Computed properties of Y2Cu3Al (Cm)

This crystal was built from Y2Cu3Zn (Cm) by replacing Zn by Al.

How was it computed?
The DFT code relaxed the cell in r2SCAN, with the DFT code's soft PAW datasets, plane waves to 500 eV, Gaussian smearing of 0.1 eV. A copy was also relaxed with PBEsol.

Computing times, on virtual CPUs of a shared AMD EPYC server
Method | k-points | One run
r2SCAN | 11×11×8 | 3.8 min on 1 CPU
PBEsol | 11×11×8 | 2.3 min on 1 CPU
HSE06 | 9×9×7 | 96 s on 8 CPUs
One run is the wall time to compute the 6-atom cell from scratch, at fixed geometry with those k-points, plus any analysis of its bands, orbitals and charges, which differs between methods.

The plasma energy is the unscreened one, from the bands' slopes on the Fermi surface, which was sampled on a fine grid of its own, and not on the k-mesh. It is not the plasmon's energy, which is shifted by transitions between bands. Among metals that have been measured, Drude fits to optical data mostly come within 10% of such values for simple and noble metals. They are up to about 40% lower for transition metals and their compounds, and lower still for strongly correlated ones. The mean over directions is a root mean square. The resistivity is only the part that phonons cause in a perfect, ordered crystal, by the Boltzmann equation with harmonic phonons and no thermal expansion. In tests, half of 74 compounds measured 1.1 to 2 times r2SCAN's value, or 1.2 to 2.1 times PBEsol's, in part from their defects. A quarter measured more, carbides often several times as much, and a few about a third less than was computed. The mean over directions is the inverse of the mean conductivity, and is near a polycrystal's value.

Where are the atoms?
data_Y2Cu3Al
_symmetry_space_group_name_H-M 'Cm'
_symmetry_Int_Tables_number 8
_cell_length_a 9.76
_cell_length_b 4.325
_cell_length_c 6.949
_cell_angle_alpha 90
_cell_angle_beta 130.98
_cell_angle_gamma 90
loop_
_atom_site_label
_atom_site_fract_x
_atom_site_fract_y
_atom_site_fract_z
Cu1 0.6195 0 0.8102
Cu2 0.6168 0 0.4195
Cu3 0.2955 0 0.9902
Al1 0.2853 0 0.6037
Y1 0.0045 0 0.0061
Y2 0.9026 0 0.4021

What does the calculation predict?
Method | Formation energy (eV/atom) | Volume per atom (Å³) | Resistivity from phonons at 300 K (mean over directions), in μΩ cm | Drude plasma energy (mean over directions), in eV
r2SCAN | −0.341 | 18.45 | 53.9 | 3.39
PBEsol | −0.322 | 17.94 | 49.0 | 3.48

It has no band gap in r2SCAN. It has none in HSE06 either.

What is known of its stability?
At 0 K, r2SCAN finds no imaginary vibration in a supercell of 192 atoms.